InGa3PSb3 (Pm)

InGa3PSb3 was built from Ga4PSb3 (Amm2; itself made from GaSb by substitution) by replacing 25% of the Ga by In in an ordered pattern.

Method
We optimised the atoms and lattice with plane-wave PBEsol in VASP, keeping the symmetry. For comparison we relaxed it with the machine-learned potential MACE-MPA-0.

Computing times, on virtual CPUs of a shared server
Method | k-points | One run
PBEsol (VASP) | 9×6×6 | 4.5 min on 2 CPUs
SCAN (VASP) | 9×6×6 | 7.5 min on 6 CPUs
MACE-MPA-0 | n/a | under 1 s on 1 CPU
One run is the wall time to compute the 8-atom cell from scratch, at fixed geometry with those k-points, plus any analysis of its bands, orbitals and charges, which differs between methods.

The density of states is a broadened average over interpolated bands, and can be 20% or more from the value at the Fermi level itself. The formation energy's elemental references include orthorhombic P.

Structure
The crystal is monoclinic (Pm). Its primitive cell in extended XYZ format, in Å:
8
Lattice="4.2648 0 0 0 4.2784 6.0578 0 -4.305 6.0767" pbc="T T T"
P 0 -0.096 4.607
In 0 1.993 3.127
Ga 0 -2.015 3.122
Ga 2.132 4.271 6.062
Ga 2.132 -0.013 5.911
Sb 0 0.054 10.643
Sb 2.132 -2.145 7.476
Sb 2.132 2.137 7.581

Properties
Method | Formation energy (eV/atom) | Volume per atom (Å³) | Bulk modulus (GPa) | Density of states within 0.4 eV of E_F (states/eV per atom)
PBEsol | −0.104 | 27.76 | n/a | 0.08
MACE-MPA-0 | −0.156 | 29.02 | 49 | n/a

It has no band gap in PBEsol.

Stability
At 0 K, MACE-MPA-0 finds no imaginary vibration in a supercell of 16 atoms. Its PBEsol energy of mixing from Ga4PSb3 and In4PSb3 in the Amm2 structure is +17 meV/atom.